Orthorhombic MgZnSn2O6 from first principles

This crystal was modelled from ZnGeO3 (Amm2) by replacing Ge by Sn, then replacing 50% of the Zn by Mg in an ordered pattern.

The geometry is from HSE06 (our DFT code, 420 eV cutoff) under symmetry constraints. Single-point runs followed with r2SCAN+D3(BJ) (VASP). Values from r2SCAN (our DFT code) and the machine-learned potential MACE-MPA-0 follow a separate relaxation.

Computing times, on virtual CPUs of a shared AMD EPYC server
Method | k-points | One run
HSE06 (our DFT code) | 5×5×5 | 92 s on 2 CPUs
r2SCAN (our DFT code) | 5×5×5 | 56 s on 1 CPU
r2SCAN+D3(BJ) (VASP) | 5×5×5 | not given
MS1 (VASP) | 5×5×5 | not given
B3LYP (our DFT code) | 3×3×3 | 61 s on 1 CPU
MACE-MPA-0 | n/a | under 1 s on 1 CPU
One run is the wall time to compute the 10-atom cell from scratch, at fixed geometry with those k-points, plus any analysis of its bands, orbitals and charges, which differs between methods. Semilocal runs correct the energies, forces and stresses of B3LYP (our DFT code) for a coarse k-mesh, and a single run's time leaves them out.

{"space_group": "Imm2 (No. 44)", "abc_angstrom": [5.875, 6.387, 8.911], "angles": [90, 90, 90], "sites": [["O", "2a", 0, 0, 0.2373], ["O", "2b", 0, 0.5, 0.2372], ["O", "8e", 0.2817, 0.2516, 0.4755], ["Mg", "2a", 0, 0, 0.0081], ["Zn", "2b", 0, 0.5, 0.003], ["Sn", "4d", 0, 0.25, 0.3673]]}

Mg has 5 O at 2.04 to 2.06 Å; Zn has 5 O at 2.07 to 2.09 Å; Sn has 4 O at 1.91 to 1.97 Å.

Property | Method and value
Band gap (eV) | HSE06 gives 2.63, r2SCAN gives 1.41, r2SCAN+D3(BJ) gives 1.47
Formation energy (eV/atom) | HSE06 gives −1.626, r2SCAN gives −1.745, MACE-MPA-0 gives −1.753
Volume per atom (Å³) | HSE06 gives 16.72, r2SCAN gives 16.63, MACE-MPA-0 gives 17.40
Bulk modulus (GPa) | MACE-MPA-0 gives 68
Harmonic-mean electron mass (m_e) | r2SCAN gives 0.309, r2SCAN+D3(BJ) gives 0.312
Shear modulus (GPa) | MACE-MPA-0 gives 24

In HSE06 the gap is direct in this ordered cell.

At 0 K, HSE06 finds no imaginary vibration at the zone centre, though local-orbital PBEsol in the program SIESTA finds it unstable, with imaginary vibration at the zone centre (down to 68i cm⁻¹).